Relaxed structures: Mn2AuAl

Biaxial strain was applied to Mn2AuAl in the (001) plane. Positive strain is tensile. Indices refer to the conventional cell of the ordered crystal (Pmmm). On the tetragonal axes of the simpler crystal in which Al and Au aren't told apart, (001) is of the type {100}. The atoms and the rest of the lattice relaxed, so that the only stress is the imposed one.

Mn2AuAl (Pmmm), -1.5% biaxial strain in the (001) plane, spin-polarized, relaxed in PBEsol (VASP):
{"group": "Pmmm", "cell": {"a": 2.76, "b": 3.648, "c": 5.488}, "sites": [["Al", "1c", 0, 0, 0.5], ["Au", "1a", 0, 0, 0], ["Mn", "2t", 0.5, 0.5, 0.2639]]}

Mn2AuAl (Pmmm), -0.75% biaxial strain in the (001) plane, spin-polarized, relaxed in PBEsol (VASP):
{"group": "Pmmm", "cell": {"a": 2.781, "b": 3.676, "c": 5.453}, "sites": [["Al", "1c", 0, 0, 0.5], ["Au", "1a", 0, 0, 0], ["Mn", "2t", 0.5, 0.5, 0.2626]]}

Mn2AuAl (Pmmm), +0.75% biaxial strain in the (001) plane, spin-polarized, relaxed in PBEsol (VASP):
{"group": "Pmmm", "cell": {"a": 2.823, "b": 3.731, "c": 5.393}, "sites": [["Al", "1c", 0, 0, 0.5], ["Au", "1a", 0, 0, 0], ["Mn", "2t", 0.5, 0.5, 0.2605]]}

Mn2AuAl (Pmmm), +1.5% biaxial strain in the (001) plane, spin-polarized, relaxed in PBEsol (VASP):
{"group": "Pmmm", "cell": {"a": 2.844, "b": 3.759, "c": 5.367}, "sites": [["Al", "1c", 0, 0, 0.5], ["Au", "1a", 0, 0, 0], ["Mn", "2t", 0.5, 0.5, 0.2596]]}

Mn2AuAl (Pmmm), +1.5% biaxial strain in the (001) plane, other dimensions held, spin-polarized, relaxed in PBEsol (VASP):
{"group": "Pmmm", "cell": {"a": 2.844, "b": 3.759, "c": 5.421}, "sites": [["Al", "1c", 0, 0, 0.5], ["Au", "1a", 0, 0, 0], ["Mn", "2t", 0.5, 0.5, 0.26]]}
